Relaxed structures: SiGe

In SiGe, one Ge atom in 18 (site 2 of 6) was replaced by As or Sn. All runs used one cell of 36 atoms, in which the atoms and the lattice relaxed.

SiGe (P3m1), relaxed in LDA (VASP):
{"group": "P3m1", "cell": {"a": 3.875, "c": 19.219}, "sites": [["Ge", "1b", "1/3", "2/3", 0.1459], ["Ge", "1b", "1/3", "2/3", 0.3524], ["Ge", "1b", "1/3", "2/3", 0.4796], ["Ge", "1b", "1/3", "2/3", 0.8127], ["Ge", "1c", "2/3", "1/3", 0.646], ["Ge", "1c", "2/3", "1/3", 0.9793], ["Si", "1b", "1/3", "2/3", 0.0213], ["Si", "1b", "1/3", "2/3", 0.688], ["Si", "1c", "2/3", "1/3", 0.1882], ["Si", "1c", "2/3", "1/3", 0.3105], ["Si", "1c", "2/3", "1/3", 0.5213], ["Si", "1c", "2/3", "1/3", 0.8548]]}

As substituting for Ge (site 2 of 6) in SiGe (P3m1), 1 in 18, relaxed in LDA (VASP):
{"group": "P31m", "cell": {"a": 6.724, "c": 19.189}, "sites": [["As", "1a", 0, 0, 0.1871], ["Ge", "1a", 0, 0, 0.5207], ["Ge", "1a", 0, 0, 0.6482], ["Ge", "1a", 0, 0, 0.8535], ["Ge", "2b", "1/3", "2/3", 0.1885], ["Ge", "2b", "1/3", "2/3", 0.5198], ["Ge", "2b", "1/3", "2/3", 0.6476], ["Ge", "2b", "1/3", "2/3", 0.8543], ["Ge", "3c", 0, 0.6656, 0.3535], ["Ge", "3c", 0, 0.6677, 0.0203], ["Si", "1a", 0, 0, 0.3133], ["Si", "1a", 0, 0, 0.9784], ["Si", "2b", "1/3", "2/3", 0.3123], ["Si", "2b", "1/3", "2/3", 0.9793], ["Si", "3c", 0, 0.6619, 0.1446], ["Si", "3c", 0, 0.6661, 0.8119], ["Si", "3c", 0, 0.6662, 0.6895], ["Si", "3c", 0, 0.6676, 0.4786]]}

Sn substituting for Ge (site 2 of 6) in SiGe (P3m1), 1 in 18, relaxed in LDA (VASP):
{"group": "P31m", "cell": {"a": 6.742, "c": 19.307}, "sites": [["Ge", "1a", 0, 0, 0.52], ["Ge", "1a", 0, 0, 0.6469], ["Ge", "1a", 0, 0, 0.8549], ["Ge", "2b", "1/3", "2/3", 0.1875], ["Ge", "2b", "1/3", "2/3", 0.5221], ["Ge", "2b", "1/3", "2/3", 0.6487], ["Ge", "2b", "1/3", "2/3", 0.8522], ["Ge", "3c", 0, 0.6631, 0.0187], ["Ge", "3c", 0, 0.6636, 0.3559], ["Si", "1a", 0, 0, 0.319], ["Si", "1a", 0, 0, 0.9795], ["Si", "2b", "1/3", "2/3", 0.3123], ["Si", "2b", "1/3", "2/3", 0.976], ["Si", "3c", 0, 0.6481, 0.1426], ["Si", "3c", 0, 0.6644, 0.4802], ["Si", "3c", 0, 0.6679, 0.6895], ["Si", "3c", 0, 0.6682, 0.8113], ["Sn", "1a", 0, 0, 0.1872]]}
